Ba2PdWO6 (Fm-3m)

This crystal was modelled from Ba2NiWO6 (Fm-3m) by replacing Ni by Pd.

VASP relaxed the cell in PBEsol, with PBE PAW potentials (O, Pd, Ba_sv_GW, W_sv), a 520 eV cutoff, Gaussian smearing of 0.1 eV. A copy was also relaxed with the machine-learned potential MACE-MPA-0 and r2SCAN (VASP).

Computing times, on virtual CPUs of a shared server
Method | k-points | One run
PBEsol (VASP) | 7×7×7 | 1.8 min on 1 CPU
r2SCAN (VASP) | 7×7×7 | 2.4 min on 8 CPUs
MACE-MPA-0 | n/a | under 1 s on 1 CPU
One run is the wall time to compute the 10-atom cell from scratch, at fixed geometry with those k-points, plus any analysis of its bands, orbitals and charges, which differs between methods.

The density of states is a broadened average over interpolated bands, and can be 20% or more from the value at the Fermi level itself.

Property | PBEsol | MACE-MPA-0 | r2SCAN
Formation energy (eV/atom) | −2.251 | n/a | n/a
Volume per atom (Å³) | 13.75 | 14.81 | 14.08
Density of states at E_F (states/eV per atom) | 0.31 | n/a | 0.32

It has no band gap in PBEsol, and the states at the Fermi level are mainly Pd d and O p.

At 0 K, PBEsol finds almost no stiffness against one strain.

The crystal is cubic (Fm-3m). Its primitive cell in POSCAR format:
Ba2PdWO6
1.0
2.8966 4.0964 -2.8966
2.8966 4.0964 2.8966
5.7932 0 0
O Pd Ba W
6 1 2 1
Direct
0.765 0.235 0.235
0.235 0.765 0.235
0.235 0.765 0.765
0.765 0.235 0.765
0.235 0.235 0.765
0.765 0.765 0.235
0.5 0.5 0.5
0.25 0.25 0.25
0.75 0.75 0.75
0 0 0